Magnetic moments of MgFe3Ge2O8 (C2/m)

The starting structure is that of Mg2SiO4 (P-3m1), with the Mg on one of its sites replaced by Fe, and Si replaced by Ge.

VASP relaxed the atoms and the lattice in PBE+U, with PBE PAW potentials (O, Mg, Fe_pv, Ge_d), a 520 eV cutoff, Gaussian smearing of 0.05 eV, U = 5.3 eV on Fe d and 4×4×2 k-points along the computed cell's own vectors. r2SCAN was run once at that geometry, with no U, from the same starting spins. The spins are collinear and spin–orbit coupling is left out, so no moment has an orbital part. An atom's moment is the part within a sphere round it, so the atoms' moments needn't add up to the cell's. In a test, such moments on V to Ni lay typically 0.2 to 0.4 μB from measured ordered moments. In a test, a search of spin orders like the one below ended with antiparallel spins for three in four known antiferromagnets, and with parallel ones for seven in eight ferromagnets.

Computing times, on virtual CPUs of a shared Intel Xeon server
Method | k-points | Work | Runs | Total CPU time
PBE+U (VASP) | 4×4×2 | 1 cell of 28 atoms, relaxed | 8 | 14 h
r2SCAN (VASP) | 4×4×2 | 1 cell of 28 atoms, fixed geometry | 1 | 2.7 h
A total includes any relaxation, mostly from another method's geometry, and further runs for band edges, spin states, other properties or references, whose cells and meshes can differ.

The relaxed crystal lies within 0.1 Å of the higher symmetry P-3m1. In a test of crystals so near a higher symmetry, about one in twenty had stopped over 1 meV per atom short of its minimum. The PBE+U formation energy is against the pure elements, each relaxed by the same method but with no U on Fe. It includes the fitted corrections of Wang et al. (2021) that the Materials Project uses: −0.687 eV for each O and −2.256 eV for each Fe. In a test on known compounds, such values lay typically 0.05 eV per atom from measured enthalpies, and over 0.18 in one case of ten. It doesn't show whether the crystal is stable against other compounds.

The crystal is monoclinic (C2/m). Its 28-atom cell in POSCAR format:
MgFe3Ge2O8
1.0
6.1033 0.0115 0.0029
-3.0417 5.2914 -0.0029
0.0049 -0.0028 10.2839
O Mg Fe Ge
16 2 6 4
Direct
0.3329 0.6671 0.1402
0.82 0.18 0.1104
0.6671 0.3329 0.3598
0.8192 0.6385 0.11
0.3615 0.1808 0.11
0.18 0.82 0.3896
0.1808 0.3615 0.39
0.6385 0.8192 0.39
0.3329 0.6671 0.6402
0.82 0.18 0.6104
0.6671 0.3329 0.8598
0.8192 0.6385 0.61
0.3615 0.1808 0.61
0.18 0.82 0.8896
0.1808 0.3615 0.89
0.6385 0.8192 0.89
0 0 0
0 0 0.5
0.5 0 0.25
0 0.5 0.25
0.5 0.5 0.25
0.5 0 0.75
0 0.5 0.75
0.5 0.5 0.75
0.333 0.667 0.467
0.667 0.333 0.033
0.333 0.667 0.967
0.667 0.333 0.533

Spin moments in μB, in the same order of atoms:
PBE+U: 0.02 0.05 0.02 0.00 0.00 0.05 0.00 0.00 −0.02 −0.05 −0.02 0.00 0.00 −0.05 0.00 0.00 0.00 0.00 3.74 3.74 −3.74 −3.74 −3.74 3.74 0.00 0.00 0.00 0.00
r2SCAN: 0.04 0.09 0.04 −0.01 −0.01 0.09 −0.01 −0.01 −0.04 −0.09 −0.04 0.01 0.01 −0.09 0.01 0.01 0.00 0.00 3.62 3.62 −3.62 −3.62 −3.62 3.62 −0.01 −0.01 0.01 0.01

Net spin moment of the 28-atom cell: PBE+U gives 0.00 μB, r2SCAN gives 0.00 μB
Formation energy: PBE+U gives −1.994 eV/atom
Volume: PBE+U gives 11.87 Å³ per atom

In PBE+U the state given has antiparallel spins that cancel, and a gap at the computed k-points. Its spins started with sizes of 5 μB on Fe. The cell was doubled to hold this order. The crystal was first relaxed from a start with parallel spins, and two other patterns of signs were then tried at that geometry. The lower lay 11 meV per atom of Fe below the first state, so it was relaxed in its turn and is the one given. The first had parallel spins, with a net moment of 24.00 μB for this cell. An order that wasn't tried may lie lower. The relaxation kept the symmetry of the atoms and their starting spins. Any distortions of under 0.02 Å were then averaged out. The crystal started in the space group P-3m1 and ended in C2/m. That change may belong to this one state at 0 K, and need not be seen in a sample.